Crystal record: Ta3Ga2N (P4132)

The starting structure is a calculated one from the Alexandria database (agm005894489).

Method
Structure relaxed by r2SCAN in our DFT code. Also run on that structure: the hybrid HSE06 (our DFT code). Relaxed separately: PBEsol (our DFT code) and the machine-learned potential PET-MAD-S 1.6.

Computing times, on virtual CPUs of a shared Intel Xeon server
Method | k-points | One run
r2SCAN (our DFT code) | 5×5×5 | 2.5 min on 1 CPU
r2SCAN (VASP) | 5×5×5 | not given
PBEsol (our DFT code) | 5×5×5 | 71 s on 1 CPU
r2SCAN+rVV10 (our DFT code) | 5×5×5 | 84 s on 1 CPU
HSE06 (our DFT code) | 5×5×5 | 2.1 min on 12 CPUs
HSE03 (our DFT code) | 5×5×5 | 1.9 min on 12 CPUs
PET-MAD-S 1.6 | n/a | under 1 s on 1 CPU
One run is the wall time to compute the 24-atom cell from scratch, at fixed geometry with those k-points, plus any analysis of its bands, orbitals and charges, which differs between methods.

HSE06 tends to make a metal's bands too wide and its moments too large, so a GGA is often nearer to measurement. The density of states is a broadened average over interpolated bands, and can be 20% or more from the value at the Fermi level itself.

Properties
Property | r2SCAN | HSE06 | PBEsol | PET-MAD-S 1.6
Formation energy (eV/atom) | −0.616 | n/a | −0.630 | −0.636
Volume per atom (Å³) | 14.17 | n/a | 13.99 | 14.18
Bulk modulus (GPa) | n/a | n/a | 228 | 191
Density of states within 0.4 eV of E_F (states/eV per atom) | 0.38 | 0.32 | 0.41 | n/a
Shear modulus (GPa) | n/a | n/a | 111 | 117
Debye temperature from elasticity (K) | n/a | n/a | 391 | 400
Highest phonon at Γ (cm⁻¹) | n/a | n/a | 646 | 570

It has no band gap in r2SCAN, and the states at the Fermi level are mainly Ta d. It has none in HSE06 or HSE03 either.

Stability
At 0 K, PBEsol finds no imaginary vibration at the zone centre.

Structure
data_Ta3Ga2N
_symmetry_space_group_name_H-M 'P4132'
_symmetry_Int_Tables_number 213
_cell_length_a 6.98
_cell_length_b 6.98
_cell_length_c 6.98
_cell_angle_alpha 90
_cell_angle_beta 90
_cell_angle_gamma 90
loop_
_atom_site_label
_atom_site_fract_x
_atom_site_fract_y
_atom_site_fract_z
N1 0.375 0.375 0.375
Ga1 0.0689 0.0689 0.0689
Ta1 0.125 0.204 0.454